Relaxed structures: SnSeS

Films of SnSeS with (110) faces were cut to different thicknesses. Each has the bulk's composition, and bare surfaces. Indices refer to the conventional cell of the ordered crystal (Imma). On the cubic axes of the simpler crystal in which Se and S aren't told apart, (110) is of the type {100}. The in-plane lattice was held at the bulk's, and all atoms relaxed.

The (110) surface of SnSeS (Imma), 5.4 Å film, relaxed in PBE:
12
Lattice="7.6337 -0.0003 0 -0.063 7.6335 0 0 0 15.8895" pbc="T T F"
Se 3.703 2.012 6.3
Se 7.551 5.681 6.371
S 7.532 2.147 6.549
S 3.751 5.639 6.536
Sn 1.995 3.899 6.858
Sn 5.473 3.86 6.859
Sn 7.536 1.814 9.03
Sn 7.541 5.969 9.032
S 5.807 3.859 9.341
S 1.695 0.107 9.353
Se 1.707 3.906 9.519
Se 5.703 0.028 9.59

The (110) surface of SnSeS (Imma), 8.1 Å film, relaxed in PBE:
18
Lattice="7.6337 -0.0003 0 -0.063 7.6335 0 0 0 18.5972" pbc="T T F"
Se 3.76 2.056 6.247
S 3.771 5.649 6.464
Se 7.576 5.72 6.509
S 7.585 2.176 6.712
Sn 5.523 3.902 6.834
Sn 2.01 3.914 6.858
Se 5.576 0.075 9.088
S 1.71 0.102 9.241
Sn 7.523 2.003 9.299
Sn 7.491 5.819 9.299
S 5.702 3.904 9.357
Se 1.836 3.93 9.51
Sn 5.402 0.091 11.739
Sn 1.888 0.103 11.763
S 7.46 1.83 11.885
Se 7.406 5.919 12.088
S 3.578 5.99 12.134
Se 3.652 1.949 12.35

The (110) surface of SnSeS (Imma), 10.8 Å film, relaxed in PBE:
24
Lattice="7.6337 -0.0003 0 -0.063 7.6335 0 0 0 21.305" pbc="T T F"
Se 3.727 2.065 6.199
S 3.755 5.655 6.499
Se 7.55 5.713 6.499
S 7.556 2.151 6.712
Sn 1.983 3.916 6.834
Sn 5.501 3.89 6.827
Se 5.553 0.067 9.238
Sn 7.502 1.97 9.291
S 5.692 3.886 9.341
Sn 7.464 5.833 9.306
S 1.674 0.092 9.373
Se 1.793 3.923 9.475
Se 3.654 2.077 11.83
S 7.458 1.927 11.932
Sn 1.718 0.137 12.014
Sn 5.581 0.13 11.999
S 3.585 5.975 11.964
Se 7.401 5.805 12.067
Sn 3.646 2.267 14.471
Sn 3.591 5.784 14.478
S 1.897 0.192 14.593
Se 5.46 0.215 14.806
S 5.37 4.054 14.806
Se 1.78 3.996 15.106

The (110) surface of SnSeS (Imma), 13.5 Å film, relaxed in PBE:
30
Lattice="7.6337 -0.0003 0 -0.063 7.6335 0 0 0 24.0127" pbc="T T F"
Se 3.742 2.081 6.204
S 3.776 5.672 6.49
Se 7.568 5.733 6.496
S 7.573 2.171 6.714
Sn 2.003 3.936 6.836
Sn 5.517 3.906 6.83
Se 5.565 0.095 9.238
Sn 7.523 1.994 9.295
S 5.71 3.911 9.343
Sn 7.483 5.86 9.295
S 1.704 0.116 9.373
Se 1.815 3.948 9.473
S 7.476 1.937 11.919
Sn 1.75 0.157 12.006
Sn 5.567 0.157 12.006
Se 3.659 2.102 11.974
Se 7.411 5.846 12.038
S 3.595 6.011 12.094
Se 1.621 4 14.54
S 1.795 0.199 14.639
Sn 3.587 2.088 14.717
S 5.36 4.037 14.669
Sn 3.548 5.954 14.718
Se 5.568 0.22 14.775
Sn 1.434 4.012 17.177
Sn 5.554 4.042 17.182
S 3.497 5.777 17.298
Se 3.502 2.215 17.516
S 7.294 2.276 17.523
Se 7.328 5.867 17.809
